Relaxed structures: Pt3Si

Biaxial strain was applied to Pt3Si in the (100) plane. Positive strain is tensile. The atoms and the rest of the lattice relaxed, so that the only stress is the imposed one.

Pt3Si (C2/m), relaxed in r2SCAN+D3(BJ)-ATM:
{"group": "C2/m", "cell": {"a": 7.668, "b": 7.836, "c": 5.378, "beta": 132.98}, "sites": [["Pt", "4g", 0, 0.1832, 0], ["Pt", "4h", 0, 0.2739, 0.5], ["Pt", "4i", 0.2157, 0.5, 0.3597], ["Si", "4i", 0.2125, 0.5, 0.9217]]}

Pt3Si (C2/m), relaxed in HSE06:
{"group": "C2/m", "cell": {"a": 7.675, "b": 7.826, "c": 5.376, "beta": 133.2}, "sites": [["Pt", "4g", 0, 0.1841, 0], ["Pt", "4h", 0, 0.2754, 0.5], ["Pt", "4i", 0.2165, 0.5, 0.3617], ["Si", "4i", 0.2155, 0.5, 0.927]]}

Pt3Si (C2/m), -1% biaxial strain in the (100) plane, relaxed in r2SCAN:
{"group": "C2/m", "cell": {"a": 7.703, "b": 7.782, "c": 5.335, "beta": 132.4}, "sites": [["Pt", "4g", 0, 0.183, 0], ["Pt", "4h", 0, 0.2726, 0.5], ["Pt", "4i", 0.2139, 0.5, 0.3584], ["Si", "4i", 0.2122, 0.5, 0.9195]]}

Pt3Si (C2/m), -1% biaxial strain in the (100) plane, relaxed in PBEsol:
{"group": "C2/m", "cell": {"a": 7.722, "b": 7.7, "c": 5.325, "beta": 132.96}, "sites": [["Pt", "4g", 0, 0.1862, 0], ["Pt", "4h", 0, 0.2704, 0.5], ["Pt", "4i", 0.2139, 0.5, 0.3676], ["Si", "4i", 0.2172, 0.5, 0.9312]]}

Pt3Si (C2/m), -1% biaxial strain in the (100) plane, relaxed in r2SCAN+D3(BJ)-ATM:
{"group": "C2/m", "cell": {"a": 7.692, "b": 7.758, "c": 5.324, "beta": 132.46}, "sites": [["Pt", "4g", 0, 0.1835, 0], ["Pt", "4h", 0, 0.2723, 0.5], ["Pt", "4i", 0.214, 0.5, 0.3597], ["Si", "4i", 0.2128, 0.5, 0.9209]]}

Pt3Si (C2/m), -1% biaxial strain in the (100) plane, relaxed in HSE06:
{"group": "C2/m", "cell": {"a": 7.699, "b": 7.744, "c": 5.322, "beta": 132.7}, "sites": [["Pt", "4g", 0, 0.1845, 0], ["Pt", "4h", 0, 0.274, 0.5], ["Pt", "4i", 0.2153, 0.5, 0.3621], ["Si", "4i", 0.2161, 0.5, 0.9267]]}

Pt3Si (C2/m), -2% biaxial strain in the (100) plane, relaxed in r2SCAN:
{"group": "C2/m", "cell": {"a": 7.737, "b": 7.703, "c": 5.281, "beta": 131.83}, "sites": [["Pt", "4g", 0, 0.1832, 0], ["Pt", "4h", 0, 0.2712, 0.5], ["Pt", "4i", 0.2124, 0.5, 0.3582], ["Si", "4i", 0.2128, 0.5, 0.9182]]}

Pt3Si (C2/m), -2% biaxial strain in the (100) plane, relaxed in PBEsol:
{"group": "C2/m", "cell": {"a": 7.751, "b": 7.622, "c": 5.271, "beta": 132.35}, "sites": [["Pt", "4g", 0, 0.1861, 0], ["Pt", "4h", 0, 0.2692, 0.5], ["Pt", "4i", 0.2128, 0.5, 0.3672], ["Si", "4i", 0.217, 0.5, 0.9292]]}

Pt3Si (C2/m), -2% biaxial strain in the (100) plane, relaxed in r2SCAN+D3(BJ)-ATM:
{"group": "C2/m", "cell": {"a": 7.726, "b": 7.679, "c": 5.27, "beta": 131.88}, "sites": [["Pt", "4g", 0, 0.1836, 0], ["Pt", "4h", 0, 0.2709, 0.5], ["Pt", "4i", 0.2126, 0.5, 0.3594], ["Si", "4i", 0.2133, 0.5, 0.9195]]}

Pt3Si (C2/m), -2% biaxial strain in the (100) plane, relaxed in HSE06:
{"group": "C2/m", "cell": {"a": 7.727, "b": 7.666, "c": 5.268, "beta": 132.15}, "sites": [["Pt", "4g", 0, 0.1848, 0], ["Pt", "4h", 0, 0.273, 0.5], ["Pt", "4i", 0.2144, 0.5, 0.3623], ["Si", "4i", 0.2168, 0.5, 0.9258]]}

Pt3Si (C2/m), -3% biaxial strain in the (100) plane, relaxed in r2SCAN:
{"group": "C2/m", "cell": {"a": 7.791, "b": 7.625, "c": 5.227, "beta": 131.11}, "sites": [["Pt", "4g", 0, 0.1832, 0], ["Pt", "4h", 0, 0.2699, 0.5], ["Pt", "4i", 0.2111, 0.5, 0.3573], ["Si", "4i", 0.2135, 0.5, 0.9158]]}

Pt3Si (C2/m), -3% biaxial strain in the (100) plane, relaxed in PBEsol:
{"group": "C2/m", "cell": {"a": 7.799, "b": 7.544, "c": 5.217, "beta": 131.62}, "sites": [["Pt", "4g", 0, 0.186, 0], ["Pt", "4h", 0, 0.2679, 0.5], ["Pt", "4i", 0.2118, 0.5, 0.3665], ["Si", "4i", 0.217, 0.5, 0.9263]]}

Pt3Si (C2/m), -3% biaxial strain in the (100) plane, relaxed in r2SCAN+D3(BJ)-ATM:
{"group": "C2/m", "cell": {"a": 7.779, "b": 7.601, "c": 5.216, "beta": 131.17}, "sites": [["Pt", "4g", 0, 0.1836, 0], ["Pt", "4h", 0, 0.2696, 0.5], ["Pt", "4i", 0.2113, 0.5, 0.3585], ["Si", "4i", 0.2139, 0.5, 0.917]]}

Pt3Si (C2/m), -3% biaxial strain in the (100) plane, relaxed in HSE06:
{"group": "C2/m", "cell": {"a": 7.772, "b": 7.588, "c": 5.214, "beta": 131.52}, "sites": [["Pt", "4g", 0, 0.1851, 0], ["Pt", "4h", 0, 0.2721, 0.5], ["Pt", "4i", 0.2137, 0.5, 0.3621], ["Si", "4i", 0.2179, 0.5, 0.9245]]}

Pt3Si (C2/m), -3% biaxial strain in the (100) plane, other dimensions held, relaxed in r2SCAN:
{"group": "C2/m", "cell": {"a": 7.571, "b": 7.625, "c": 5.227, "beta": 132.03}, "sites": [["Pt", "4g", 0, 0.1859, 0], ["Pt", "4h", 0, 0.2706, 0.5], ["Pt", "4i", 0.2156, 0.5, 0.3667], ["Si", "4i", 0.2136, 0.5, 0.9237]]}

Pt3Si (C2/m), -3% biaxial strain in the (100) plane, other dimensions held, relaxed in PBEsol:
{"group": "C2/m", "cell": {"a": 7.593, "b": 7.544, "c": 5.217, "beta": 132.65}, "sites": [["Pt", "4g", 0, 0.1887, 0], ["Pt", "4h", 0, 0.2688, 0.5], ["Pt", "4i", 0.2153, 0.5, 0.3744], ["Si", "4i", 0.2188, 0.5, 0.9352]]}

Pt3Si (C2/m), -3% biaxial strain in the (100) plane, other dimensions held, relaxed in r2SCAN+D3(BJ)-ATM:
{"group": "C2/m", "cell": {"a": 7.56, "b": 7.601, "c": 5.216, "beta": 132.1}, "sites": [["Pt", "4g", 0, 0.1863, 0], ["Pt", "4h", 0, 0.2704, 0.5], ["Pt", "4i", 0.2157, 0.5, 0.3677], ["Si", "4i", 0.2142, 0.5, 0.925]]}

Pt3Si (C2/m), -3% biaxial strain in the (100) plane, other dimensions held, relaxed in HSE06:
{"group": "C2/m", "cell": {"a": 7.57, "b": 7.588, "c": 5.214, "beta": 132.32}, "sites": [["Pt", "4g", 0, 0.1872, 0], ["Pt", "4h", 0, 0.272, 0.5], ["Pt", "4i", 0.2171, 0.5, 0.3697], ["Si", "4i", 0.217, 0.5, 0.93]]}
